Relaxed structures: Na4SnO4

One point defect at a time was put into Na4SnO4: O vacancy (site 3 of 4); Sn vacancy; Cu interstitial. The perfect cell has 36 atoms. Its lattice was held, and the atoms relaxed.

Na4SnO4 (P-1), relaxed in PBEsol:
{"group": "P-1", "cell": {"a": 5.875, "b": 5.887, "c": 8.847, "alpha": 82.31, "beta": 71.12, "gamma": 68.56}, "sites": [["Na", "2i", 0.0196, 0.2639, 0.4349], ["Na", "2i", 0.1132, 0.7205, 0.195], ["Na", "2i", 0.255, 0.2437, 0.0073], ["Na", "2i", 0.4372, 0.2488, 0.5957], ["O", "2i", 0.1248, 0.517, 0.8048], ["O", "2i", 0.2007, 0.9862, 0.6205], ["O", "2i", 0.321, 0.479, 0.3718], ["O", "2i", 0.3511, 0.8406, 0.9574], ["Sn", "2i", 0.3407, 0.7217, 0.765]]}

A neutral O vacancy (site 3 of 4) in Na4SnO4 (P-1), 36-atom cell, relaxed in PBEsol:
35
Lattice="-3.7219 5.4804 -0.0016 3.0138 -0.1508 -8.3696 -8.0273 -5.4777 -0.0005" pbc="T T T"
Na -6.529 1.18 -8.258
Na -0.912 1.194 -8.245
O 1.383 0.769 -8.022
O -4.202 0.51 -7.943
Na -2.541 -1.255 -7.008
Na -8.121 -1.675 -6.751
O -4.107 -2.965 -6.746
O -2.068 2.532 -6.674
Sn -5.724 -4.059 -6.429
Sn -3.802 1.541 -6.261
O -6.887 -2.948 -5.273
O -8.772 -0.006 -5.216
O -2.933 0.046 -5.121
Na -4.793 -1.42 -5.032
Na -2.525 4.075 -4.978
Na -0.983 1.356 -4.794
Na -6.881 1.291 -4.714
Na -7.78 -1.541 -3.658
Na -1.995 -1.425 -3.548
Na -6.089 -4.19 -3.407
O 0.062 -0.177 -3.222
O -5.819 -0.144 -3.205
Na -3.808 1.165 -3.214
O -3.965 -2.711 -3.145
O -1.798 2.792 -3.087
Sn -5.137 -1.582 -2.014
Sn -2.99 3.91 -1.97
O -4.59 2.793 -1.666
O -6.702 -2.72 -1.631
Na -6.486 1.47 -1.598
Na -0.577 1.45 -1.63
O -4.196 -0.863 -0.471
O -10.187 -0.833 -0.366
Na -7.984 -1.407 -0.126
Na -2.042 -1.349 -0.01

A neutral Sn vacancy in Na4SnO4 (P-1), 36-atom cell, spin-polarized, relaxed in PBEsol:
35
Lattice="-3.7219 5.4804 -0.0016 3.0138 -0.1508 -8.3696 -8.0273 -5.4777 -0.0005" pbc="T T T"
Na -2.973 -4.179 -8.244
O -4.515 0.714 -8.08
O 1.424 0.757 -7.924
O -1.983 2.493 -6.881
Na -2.212 -1.598 -6.792
O -4.151 -2.991 -6.643
Na -8.166 -1.663 -6.579
Sn -3.604 1.428 -6.502
Sn -5.738 -4.121 -6.294
O -2.981 -0.022 -5.31
O -4.732 2.565 -5.343
O -6.908 -2.99 -5.163
Na -4.819 -1.439 -4.991
O -8.874 -0.069 -5.035
Na -0.937 1.281 -5.045
Na -6.77 1.376 -4.71
Na -2.731 3.916 -4.672
Na -1.92 -1.432 -3.73
Na -7.826 -1.623 -3.533
Na -3.876 1.369 -3.445
Na -6.128 -4.262 -3.255
O -0.127 0.012 -3.335
O -5.791 -0.133 -3.201
O -1.742 2.376 -3.189
O -3.917 -2.649 -3.085
Sn -5.104 -1.521 -1.964
O -4.729 2.933 -1.9
Na -6.53 1.434 -1.656
O -6.693 -2.645 -1.59
Na -0.56 1.367 -1.527
O -4.235 -0.754 -0.399
Na -1.953 -1.253 -0.128
Na -3.695 1.536 -0.148
Na -7.947 -1.399 -0.033
O -10.096 -0.73 -0.025

A neutral Cu interstitial in Na4SnO4 (P-1), 36-atom cell, relaxed in PBEsol:
37
Lattice="-3.7219 5.4804 -0.0016 3.0138 -0.1508 -8.3696 -8.0273 -5.4777 -0.0005" pbc="T T T"
Na -2.993 -4.192 -8.33
Na -0.859 1.236 -8.3
O -4.425 1.102 -8.168
O 1.383 0.862 -7.956
Cu 1.462 -0.877 -7.433
O -2.057 2.869 -6.855
Na -2.152 -1.549 -6.763
O -4.127 -2.834 -6.72
Na -7.858 -1.551 -6.618
Sn -3.586 1.567 -6.448
Sn -5.687 -3.97 -6.296
O -2.796 0.144 -5.301
O -4.73 2.624 -5.238
O -6.908 -2.946 -5.142
O -8.731 0.068 -5.111
Na -4.661 -1.344 -5.016
Na -6.742 1.426 -4.756
Na -2.682 4.103 -4.814
Na -0.884 1.379 -4.623
Na -7.851 -1.491 -3.619
Na -1.856 -1.453 -3.647
O -5.785 -0.177 -3.403
Na -3.844 1.334 -3.415
Na -6.107 -4.23 -3.301
O 0.033 -0.125 -3.071
O -1.853 2.844 -3.066
O -3.835 -2.616 -3
Sn -5.235 -1.551 -2.086
Sn -3.018 3.923 -1.855
Na -6.406 1.216 -1.811
O -6.819 -2.645 -1.687
O -4.574 2.71 -1.686
Na -0.669 1.532 -1.606
Na -6.487 3.387 -0.733
O -4.541 -0.699 -0.463
O -10.094 -0.823 -0.302
Na -7.844 -1.189 -0.063
